Relaxed structures: Hf2Pt2GaBi

In Hf2Pt2GaBi, every Pt atom was replaced by Ni or Pd. Each began in the structure of Hf2Pt2GaBi, and the atoms and the lattice relaxed within its symmetry.

Hf2Pt2GaBi (P-4m2), relaxed in PBEsol (VASP):
{"group": "P-4m2", "cell": {"a": 4.438, "c": 6.268}, "sites": [["Bi", "1a", 0, 0, 0], ["Ga", "1c", 0.5, 0.5, 0.5], ["Hf", "1b", 0.5, 0.5, 0], ["Hf", "1d", 0, 0, 0.5], ["Pt", "2g", 0, 0.5, 0.7389]]}

Hf2Pt2GaBi (P-4m2), relaxed in vdW-DF3-opt1 (Quantum ESPRESSO):
{"group": "P-4m2", "cell": {"a": 4.457, "c": 6.295}, "sites": [["Bi", "1a", 0, 0, 0], ["Ga", "1c", 0.5, 0.5, 0.5], ["Hf", "1b", 0.5, 0.5, 0], ["Hf", "1d", 0, 0, 0.5], ["Pt", "2g", 0, 0.5, 0.7382]]}

Hf2Pt2GaBi (P-4m2), relaxed in BLYP (Quantum ESPRESSO):
{"group": "P-4m2", "cell": {"a": 4.574, "c": 6.464}, "sites": [["Bi", "1a", 0, 0, 0], ["Ga", "1c", 0.5, 0.5, 0.5], ["Hf", "1b", 0.5, 0.5, 0], ["Hf", "1d", 0, 0, 0.5], ["Pt", "2g", 0, 0.5, 0.7365]]}

Hf2Pt2GaBi (P-4m2), relaxed in HSE06 (VASP):
{"group": "P-4m2", "cell": {"a": 4.452, "c": 6.286}, "sites": [["Bi", "1a", 0, 0, 0], ["Ga", "1c", 0.5, 0.5, 0.5], ["Hf", "1b", 0.5, 0.5, 0], ["Hf", "1d", 0, 0, 0.5], ["Pt", "2g", 0, 0.5, 0.7405]]}

Hf2Ni2GaBi (P-4m2), relaxed in PBEsol (VASP):
{"group": "P-4m2", "cell": {"a": 4.237, "c": 5.979}, "sites": [["Bi", "1a", 0, 0, 0], ["Ga", "1c", 0.5, 0.5, 0.5], ["Hf", "1b", 0.5, 0.5, 0], ["Hf", "1d", 0, 0, 0.5], ["Ni", "2g", 0, 0.5, 0.743]]}

Hf2Ni2GaBi (P-4m2), relaxed in BLYP (Quantum ESPRESSO):
{"group": "P-4m2", "cell": {"a": 4.373, "c": 6.169}, "sites": [["Bi", "1a", 0, 0, 0], ["Ga", "1c", 0.5, 0.5, 0.5], ["Hf", "1b", 0.5, 0.5, 0], ["Hf", "1d", 0, 0, 0.5], ["Ni", "2g", 0, 0.5, 0.741]]}

Hf2Ni2GaBi (P-4m2), relaxed in HSE06 (VASP):
{"group": "P-4m2", "cell": {"a": 4.252, "c": 5.999}, "sites": [["Bi", "1a", 0, 0, 0], ["Ga", "1c", 0.5, 0.5, 0.5], ["Hf", "1b", 0.5, 0.5, 0], ["Hf", "1d", 0, 0, 0.5], ["Ni", "2g", 0, 0.5, 0.7446]]}

Hf2Pd2GaBi (P-4m2), relaxed in PBEsol (VASP):
{"group": "P-4m2", "cell": {"a": 4.415, "c": 6.236}, "sites": [["Bi", "1a", 0, 0, 0], ["Ga", "1c", 0.5, 0.5, 0.5], ["Hf", "1b", 0.5, 0.5, 0], ["Hf", "1d", 0, 0, 0.5], ["Pd", "2g", 0, 0.5, 0.7401]]}

Hf2Pd2GaBi (P-4m2), relaxed in vdW-DF3-opt1 (Quantum ESPRESSO):
{"group": "P-4m2", "cell": {"a": 4.433, "c": 6.263}, "sites": [["Bi", "1a", 0, 0, 0], ["Ga", "1c", 0.5, 0.5, 0.5], ["Hf", "1b", 0.5, 0.5, 0], ["Hf", "1d", 0, 0, 0.5], ["Pd", "2g", 0, 0.5, 0.7393]]}

Hf2Pd2GaBi (P-4m2), relaxed in BLYP (Quantum ESPRESSO):
{"group": "P-4m2", "cell": {"a": 4.555, "c": 6.435}, "sites": [["Bi", "1a", 0, 0, 0], ["Ga", "1c", 0.5, 0.5, 0.5], ["Hf", "1b", 0.5, 0.5, 0], ["Hf", "1d", 0, 0, 0.5], ["Pd", "2g", 0, 0.5, 0.7378]]}

Hf2Pd2GaBi (P-4m2), relaxed in HSE06 (VASP):
{"group": "P-4m2", "cell": {"a": 4.434, "c": 6.261}, "sites": [["Bi", "1a", 0, 0, 0], ["Ga", "1c", 0.5, 0.5, 0.5], ["Hf", "1b", 0.5, 0.5, 0], ["Hf", "1d", 0, 0, 0.5], ["Pd", "2g", 0, 0.5, 0.7415]]}

Hf2Ni2GaBi (P-4m2), held on the lattice of Hf2Pt2GaBi, relaxed in r2SCAN (VASP):
{"group": "P-4m2", "cell": {"a": 4.461, "c": 6.301}, "sites": [["Bi", "1a", 0, 0, 0], ["Ga", "1c", 0.5, 0.5, 0.5], ["Hf", "1b", 0.5, 0.5, 0], ["Hf", "1d", 0, 0, 0.5], ["Ni", "2g", 0, 0.5, 0.7443]]}

Hf2Ni2GaBi (P-4m2), held on the lattice of Hf2Pt2GaBi, relaxed in PBEsol (VASP):
{"group": "P-4m2", "cell": {"a": 4.438, "c": 6.268}, "sites": [["Bi", "1a", 0, 0, 0], ["Ga", "1c", 0.5, 0.5, 0.5], ["Hf", "1b", 0.5, 0.5, 0], ["Hf", "1d", 0, 0, 0.5], ["Ni", "2g", 0, 0.5, 0.7445]]}

Hf2Ni2GaBi (P-4m2), held on the lattice of Hf2Pt2GaBi, relaxed in BLYP (Quantum ESPRESSO):
{"group": "P-4m2", "cell": {"a": 4.574, "c": 6.464}, "sites": [["Bi", "1a", 0, 0, 0], ["Ga", "1c", 0.5, 0.5, 0.5], ["Hf", "1b", 0.5, 0.5, 0], ["Hf", "1d", 0, 0, 0.5], ["Ni", "2g", 0, 0.5, 0.741]]}

Hf2Ni2GaBi (P-4m2), held on the lattice of Hf2Pt2GaBi, relaxed in HSE06 (VASP):
{"group": "P-4m2", "cell": {"a": 4.451, "c": 6.285}, "sites": [["Bi", "1a", 0, 0, 0], ["Ga", "1c", 0.5, 0.5, 0.5], ["Hf", "1b", 0.5, 0.5, 0], ["Hf", "1d", 0, 0, 0.5], ["Ni", "2g", 0, 0.5, 0.7463]]}
